Orthorhombic CdMgZn2Se2Te2 from first principles

This crystal was modelled from CdZn3Se2Te2 (Cmm2; itself made from CdZn3Se4 by substitution) by replacing 33.3% of the Zn by Mg in an ordered pattern.

We optimised the atoms and lattice with plane-wave PBE in VASP, keeping the symmetry. We then ran the hybrid HSE06@PBE (GPAW) on the result. For comparison we relaxed it with the machine-learned potential PET-OMAD-S+D3(BJ).

Computing times, on virtual CPUs of a shared server
Method | k-points | One run
PBE (VASP) | 4×4×4 | not given
r2SCAN (VASP) | 4×4×4 | not given
HSE06@PBE (GPAW) | 2×2×2 | 1.7 min on 2 CPUs
PET-OMAD-S+D3(BJ) | n/a | under 1 s on 1 CPU
One run is the wall time to compute the 8-atom cell from scratch, at fixed geometry with those k-points, plus any analysis of its bands, orbitals and charges, which differs between methods.

Spin-orbit coupling is left out of the properties listed below, though the crystal holds Te.

The crystal is orthorhombic (Cmm2). Its primitive cell in JSON:
{"lattice_angstrom": [[4.3554, -4.3069, 0.0], [4.3554, 4.3069, 0.0], [0.0, 0.0, 6.1859]], "species": ["Mg", "Zn", "Zn", "Se", "Se", "Cd", "Te", "Te"], "fractional": [[0.5, 0.5, 0.9708], [0.0, 0.5, 0.5159], [0.5, 0.0, 0.5159], [0.7475, 0.7475, 0.7351], [0.2525, 0.2525, 0.7351], [0.0, 0.0, 0.9884], [0.2569, 0.7431, 0.2694], [0.7431, 0.2569, 0.2694]]}

At 0 K, PBE finds no imaginary vibration at the zone centre. Its PBE energy of mixing from CdZn3Se2Te2 and CdMg3Se2Te2 in the Cmm2 structure is +5 meV/atom.

Property | PBE | HSE06@PBE | PET-OMAD-S+D3(BJ)
Band gap (eV) | 0.87 | 1.64 | n/a
Formation energy (eV/atom) | −0.663 | n/a | −0.535
Volume per atom (Å³) | 29.01 | n/a | 26.66
Bulk modulus (GPa) | 44 | n/a | 52

In PBE the gap is direct; the valence edge is mainly Te p and Se p. Local-orbital PBE+D3(BJ) in the program CP2K has no result, as it failed a test of convergence.